Relaxed structures: PtS

Films of PtS with (101) faces were cut to different thicknesses. Each has the bulk's composition, and bare surfaces. The in-plane lattice was held at the bulk's, and all atoms relaxed.

PtS (P42/mmc), relaxed in PBE (VASP):
{"group": "P4_2/mmc", "cell": {"a": 3.53, "c": 6.108}, "sites": [["Pt", "2c", 0, 0.5, 0], ["S", "2e", 0, 0, 0.25]]}

The (101) surface of PtS (P42/mmc), 9.2 Å film, relaxed in PBE (VASP):
12
Lattice="7.0544 0 0 0 3.5297 0 0 0 20.6402" pbc="T T F"
S 3.918 0 6.56
Pt 5.228 1.765 7.333
Pt 1.825 0 7.384
S 6.597 0 8.002
S 2.183 0 9.597
Pt 7.049 0 10.32
Pt 3.522 1.765 10.32
S 4.862 0 11.043
S 0.447 0 12.638
Pt 5.22 0 13.256
Pt 1.817 1.765 13.308
S 3.126 0 14.08

The (101) surface of PtS (P42/mmc), 12.2 Å film, relaxed in PBE (VASP):
16
Lattice="7.0544 0 0 0 3.5297 0 0 0 23.6963" pbc="T T F"
S 3.887 0 6.593
Pt 1.772 0 7.366
Pt 5.169 1.765 7.421
S 6.568 0 8.042
S 2.213 0 9.569
Pt 3.585 1.765 10.193
Pt 0.021 0 10.328
S 4.868 0 11.046
S 0.41 0 12.651
Pt 5.258 0 13.369
Pt 1.693 1.765 13.503
S 3.066 0 14.127
S 5.765 0 15.654
Pt 3.507 0 16.33
Pt 0.11 1.765 16.275
S 1.392 0 17.103

The (101) surface of PtS (P42/mmc), 15.3 Å film, relaxed in PBE (VASP):
20
Lattice="7.0544 0 0 0 3.5297 0 0 0 26.7524" pbc="T T F"
S 3.889 0 6.587
Pt 1.782 0 7.374
Pt 5.178 1.765 7.398
S 6.569 0 8.029
S 2.204 0 9.579
Pt 3.564 1.765 10.245
Pt 0.01 0 10.319
S 4.868 0 11.073
S 0.438 0 12.623
Pt 5.283 0 13.376
Pt 1.756 1.765 13.376
S 3.075 0 14.129
S 5.699 0 15.679
Pt 3.503 0 16.434
Pt 7.003 1.765 16.508
S 1.308 0 17.173
S 3.998 0 18.724
Pt 1.73 0 19.378
Pt 5.389 1.765 19.354
S 6.677 0 20.166

The (101) surface of PtS (P42/mmc), 18.3 Å film, relaxed in PBE (VASP):
24
Lattice="7.0544 0 0 0 3.5297 0 0 0 29.8084" pbc="T T F"
S 3.885 0 6.589
Pt 1.774 0 7.37
Pt 5.171 1.765 7.408
S 6.565 0 8.034
S 2.205 0 9.574
Pt 3.571 1.765 10.221
Pt 0.013 0 10.321
S 4.866 0 11.059
S 0.429 0 12.634
Pt 5.269 0 13.365
Pt 1.731 1.765 13.431
S 3.071 0 14.159
S 5.729 0 15.649
Pt 3.531 0 16.443
Pt 0.015 1.765 16.377
S 1.318 0 17.174
S 3.935 0 18.75
Pt 1.733 0 19.488
Pt 5.23 1.765 19.587
S 6.595 0 20.235
S 2.236 0 21.775
Pt 7.026 0 22.438
Pt 3.63 1.765 22.401
S 4.915 0 23.22
